Relaxed structures: CoAl

In CoAl, one Co atom in 16 was replaced by V or Ta. All runs used one cell of 32 atoms, in which the atoms and the lattice relaxed.

V substituting for Co in CoAl (Pm-3m), 1 in 16, spin-polarized, relaxed in r2SCAN (doubtful):
{"group": "Fm-3m", "cell": {"a": 11.39}, "sites": [["Al", "32f", 0.1244, 0.1244, 0.3756], ["Al", "32f", 0.1285, 0.1285, 0.1285], ["Co", "4b", 0, 0, 0.5], ["Co", "8c", 0.25, 0.25, 0.25], ["Co", "24d", 0, 0.25, 0.25], ["Co", "24e", 0, 0, 0.2495], ["V", "4a", 0, 0, 0]]}

V substituting for Co in CoAl (Pm-3m), 1 in 16, spin-polarized, relaxed in PBEsol:
{"group": "Fm-3m", "cell": {"a": 11.358}, "sites": [["Al", "32f", 0.1241, 0.1241, 0.3759], ["Al", "32f", 0.1282, 0.1282, 0.1282], ["Co", "4b", 0, 0, 0.5], ["Co", "8c", 0.25, 0.25, 0.25], ["Co", "24d", 0, 0.25, 0.25], ["Co", "24e", 0, 0, 0.2491], ["V", "4a", 0, 0, 0]]}

V substituting for Co in CoAl (Pm-3m), 1 in 16, spin-polarized, relaxed in r2SCAN+rVV10 (doubtful):
{"group": "Fm-3m", "cell": {"a": 11.365}, "sites": [["Al", "32f", 0.1244, 0.1244, 0.3756], ["Al", "32f", 0.1285, 0.1285, 0.1285], ["Co", "4b", 0, 0, 0.5], ["Co", "8c", 0.25, 0.25, 0.25], ["Co", "24d", 0, 0.25, 0.25], ["Co", "24e", 0, 0, 0.2496], ["V", "4a", 0, 0, 0]]}

Ta substituting for Co in CoAl (Pm-3m), 1 in 16, spin-polarized, relaxed in r2SCAN (doubtful):
{"group": "Fm-3m", "cell": {"a": 11.468}, "sites": [["Al", "32f", 0.1241, 0.1241, 0.3759], ["Al", "32f", 0.1321, 0.1321, 0.1321], ["Co", "4b", 0, 0, 0.5], ["Co", "8c", 0.25, 0.25, 0.25], ["Co", "24d", 0, 0.25, 0.25], ["Co", "24e", 0, 0, 0.2463], ["Ta", "4a", 0, 0, 0]]}

Ta substituting for Co in CoAl (Pm-3m), 1 in 16, spin-polarized, relaxed in PBEsol:
{"group": "Fm-3m", "cell": {"a": 11.428}, "sites": [["Al", "32f", 0.1237, 0.1237, 0.3763], ["Al", "32f", 0.1318, 0.1318, 0.1318], ["Co", "4b", 0, 0, 0.5], ["Co", "8c", 0.25, 0.25, 0.25], ["Co", "24d", 0, 0.25, 0.25], ["Co", "24e", 0, 0, 0.2466], ["Ta", "4a", 0, 0, 0]]}

Ta substituting for Co in CoAl (Pm-3m), 1 in 16, spin-polarized, relaxed in r2SCAN+rVV10 (doubtful):
{"group": "Fm-3m", "cell": {"a": 11.443}, "sites": [["Al", "32f", 0.1241, 0.1241, 0.3759], ["Al", "32f", 0.132, 0.132, 0.132], ["Co", "4b", 0, 0, 0.5], ["Co", "8c", 0.25, 0.25, 0.25], ["Co", "24d", 0, 0.25, 0.25], ["Co", "24e", 0, 0, 0.2465], ["Ta", "4a", 0, 0, 0]]}
